Relaxed structures: MnFe6Co

A uniaxial stress strained MnFe6Co along [001]. Positive strain is tensile. The atoms and the rest of the lattice relaxed, so that the only stress is the imposed one.

MnFe6Co (P4/mmm), spin-polarized, relaxed in PBEsol (VASP):
{"group": "P4/mmm", "cell": {"a": 3.939, "c": 5.585}, "sites": [["Co", "1b", 0, 0, 0.5], ["Fe", "1c", 0.5, 0.5, 0], ["Fe", "1d", 0.5, 0.5, 0.5], ["Fe", "4i", 0, 0.5, 0.2484], ["Mn", "1a", 0, 0, 0]]}

MnFe6Co (P4/mmm), -1.5% uniaxial strain along [001], spin-polarized, relaxed in PBEsol (VASP):
{"group": "P4/mmm", "cell": {"a": 3.96, "c": 5.501}, "sites": [["Co", "1b", 0, 0, 0.5], ["Fe", "1c", 0.5, 0.5, 0], ["Fe", "1d", 0.5, 0.5, 0.5], ["Fe", "4i", 0, 0.5, 0.2483], ["Mn", "1a", 0, 0, 0]]}

MnFe6Co (P4/mmm), -0.75% uniaxial strain along [001], spin-polarized, relaxed in PBEsol (VASP):
{"group": "P4/mmm", "cell": {"a": 3.95, "c": 5.543}, "sites": [["Co", "1b", 0, 0, 0.5], ["Fe", "1c", 0.5, 0.5, 0], ["Fe", "1d", 0.5, 0.5, 0.5], ["Fe", "4i", 0, 0.5, 0.2484], ["Mn", "1a", 0, 0, 0]]}

MnFe6Co (P4/mmm), +0.75% uniaxial strain along [001], spin-polarized, relaxed in PBEsol (VASP):
{"group": "P4/mmm", "cell": {"a": 3.929, "c": 5.626}, "sites": [["Co", "1b", 0, 0, 0.5], ["Fe", "1c", 0.5, 0.5, 0], ["Fe", "1d", 0.5, 0.5, 0.5], ["Fe", "4i", 0, 0.5, 0.2485], ["Mn", "1a", 0, 0, 0]]}

MnFe6Co (P4/mmm), +1.5% uniaxial strain along [001], spin-polarized, relaxed in PBEsol (VASP):
{"group": "P4/mmm", "cell": {"a": 3.918, "c": 5.668}, "sites": [["Co", "1b", 0, 0, 0.5], ["Fe", "1c", 0.5, 0.5, 0], ["Fe", "1d", 0.5, 0.5, 0.5], ["Fe", "4i", 0, 0.5, 0.2485], ["Mn", "1a", 0, 0, 0]]}

MnFe6Co (P4/mmm), +1.5% uniaxial strain along [001], other dimensions held, spin-polarized, relaxed in PBEsol (VASP):
{"group": "P4/mmm", "cell": {"a": 3.939, "c": 5.668}, "sites": [["Co", "1b", 0, 0, 0.5], ["Fe", "1c", 0.5, 0.5, 0], ["Fe", "1d", 0.5, 0.5, 0.5], ["Fe", "4i", 0, 0.5, 0.2485], ["Mn", "1a", 0, 0, 0]]}
